Relaxed structures: WCrB

One point defect at a time was put into WCrB: W vacancy; Cr-on-W antisite. The perfect cell has 24 atoms. Its lattice was held, and the atoms relaxed.

A neutral W vacancy in WCrB (Pnma), 24-atom cell, relaxed in r2SCAN:
23
Lattice="0 -6.1097 0 5.8924 -3.0548 0 0 3.0548 7.1141" pbc="T T T"
Cr 3.769 -5.346 0.395
Cr 3.743 -2.291 0.384
B 1.546 -5.346 0.976
B 1.554 -2.291 1.017
W 5.702 -6.874 1.212
W 5.702 -3.818 1.212
W 2.762 -3.846 2.367
W 2.762 -0.737 2.367
B 4.502 -5.346 2.528
B 4.486 -2.291 2.551
Cr 0.798 -2.291 3.178
Cr 0.781 0.764 3.163
Cr 5.046 -6.842 3.976
Cr 5.046 -3.85 3.976
B 1.415 -3.851 4.568
B 1.415 -0.731 4.568
W 3.148 -2.291 4.777
W 0.174 -2.291 5.887
W 0.22 0.764 5.903
B 4.349 -3.836 6.095
B 4.349 -0.746 6.095
Cr 2.16 -3.844 6.699
Cr 2.16 -0.738 6.699

A neutral W vacancy in WCrB (Pnma), 24-atom cell, relaxed in PBEsol:
23
Lattice="0 -6.0821 0 5.8789 -3.041 0 0 3.041 7.0877" pbc="T T T"
Cr 3.759 -5.322 0.389
Cr 3.733 -2.281 0.387
B 1.553 -5.322 0.972
B 1.557 -2.281 1.027
W 5.697 -6.844 1.207
W 5.697 -3.8 1.207
W 2.764 -3.83 2.362
W 2.764 -0.732 2.362
B 4.501 -5.322 2.503
B 4.482 -2.281 2.542
Cr 0.776 0.76 3.147
Cr 0.8 -2.281 3.171
Cr 5.025 -6.803 3.961
Cr 5.025 -3.84 3.961
B 1.41 -3.84 4.557
B 1.41 -0.722 4.557
W 3.134 -2.281 4.762
W 0.173 -2.281 5.87
W 0.202 0.76 5.878
B 4.331 -3.824 6.064
B 4.331 -0.737 6.064
Cr 2.155 -3.839 6.671
Cr 2.155 -0.723 6.671

A neutral W vacancy in WCrB (Pnma), 24-atom cell, relaxed in r2SCAN+rVV10:
23
Lattice="0 -6.0982 0 5.8832 -3.0491 0 0 3.0491 7.0993" pbc="T T T"
Cr 3.763 -5.336 0.394
Cr 3.737 -2.287 0.385
B 1.544 -5.336 0.973
B 1.552 -2.287 1.015
W 5.692 -6.861 1.209
W 5.692 -3.811 1.209
W 2.757 -3.839 2.363
W 2.757 -0.735 2.363
B 4.495 -5.336 2.524
B 4.479 -2.287 2.547
Cr 0.798 -2.287 3.171
Cr 0.78 0.762 3.155
Cr 5.037 -6.828 3.968
Cr 5.037 -3.844 3.968
B 1.417 -3.847 4.558
B 1.417 -0.726 4.558
W 3.143 -2.287 4.766
W 0.176 -2.287 5.876
W 0.218 0.762 5.892
B 4.341 -3.832 6.081
B 4.341 -0.742 6.081
Cr 2.156 -3.838 6.684
Cr 2.156 -0.735 6.684

A neutral Cr-on-W antisite in WCrB (Pnma), 24-atom cell, relaxed in r2SCAN:
24
Lattice="0 -6.1097 0 5.8924 -3.0548 0 0 3.0548 7.1141" pbc="T T T"
Cr 3.769 -5.346 0.394
Cr 3.763 -2.291 0.397
B 1.557 -5.346 0.996
B 1.559 -2.291 1.02
W 5.712 -6.875 1.219
W 5.712 -3.817 1.219
W 2.764 -3.83 2.355
W 2.764 -0.752 2.355
B 4.5 -5.346 2.54
B 4.5 -2.291 2.56
Cr 0.817 -2.291 3.169
Cr 0.817 0.764 3.161
Cr 5.054 -6.844 3.968
Cr 5.054 -3.847 3.968
B 1.423 -3.845 4.565
B 1.423 -0.737 4.565
Cr 3.11 -5.346 4.793
W 3.136 -2.291 4.773
W 0.185 -2.291 5.891
W 0.184 0.764 5.895
B 4.32 -3.843 6.083
B 4.32 -0.739 6.083
Cr 2.133 -3.843 6.701
Cr 2.133 -0.739 6.701

A neutral Cr-on-W antisite in WCrB (Pnma), 24-atom cell, relaxed in PBEsol:
24
Lattice="0 -6.0821 0 5.8789 -3.041 0 0 3.041 7.0877" pbc="T T T"
Cr 3.76 -5.322 0.387
Cr 3.759 -2.281 0.396
B 1.562 -5.322 0.996
B 1.562 -2.281 1.028
W 5.709 -6.845 1.215
W 5.709 -3.799 1.215
W 2.768 -3.814 2.348
W 2.768 -0.748 2.348
B 4.499 -5.322 2.515
B 4.498 -2.281 2.548
Cr 0.818 0.76 3.149
Cr 0.819 -2.281 3.161
Cr 5.039 -6.806 3.951
Cr 5.039 -3.837 3.951
B 1.414 -3.828 4.555
B 1.414 -0.733 4.555
Cr 3.084 -5.322 4.778
W 3.121 -2.281 4.757
W 0.18 -2.281 5.871
W 0.169 0.76 5.87
B 4.302 -3.828 6.05
B 4.302 -0.733 6.05
Cr 2.127 -3.833 6.678
Cr 2.127 -0.728 6.678

A neutral Cr-on-W antisite in WCrB (Pnma), 24-atom cell, relaxed in r2SCAN+rVV10:
24
Lattice="0 -6.0982 0 5.8832 -3.0491 0 0 3.0491 7.0993" pbc="T T T"
Cr 3.762 -5.336 0.393
Cr 3.757 -2.287 0.397
B 1.554 -5.336 0.993
B 1.555 -2.287 1.017
W 5.702 -6.862 1.216
W 5.702 -3.809 1.216
W 2.759 -3.823 2.35
W 2.759 -0.75 2.35
B 4.492 -5.336 2.536
B 4.492 -2.287 2.556
Cr 0.816 -2.287 3.162
Cr 0.816 0.762 3.153
Cr 5.046 -6.831 3.961
Cr 5.046 -3.84 3.961
B 1.422 -3.838 4.554
B 1.422 -0.735 4.554
Cr 3.107 -5.336 4.78
W 3.132 -2.287 4.763
W 0.186 -2.287 5.88
W 0.183 0.762 5.883
B 4.314 -3.836 6.071
B 4.314 -0.737 6.071
Cr 2.13 -3.836 6.687
Cr 2.13 -0.737 6.687
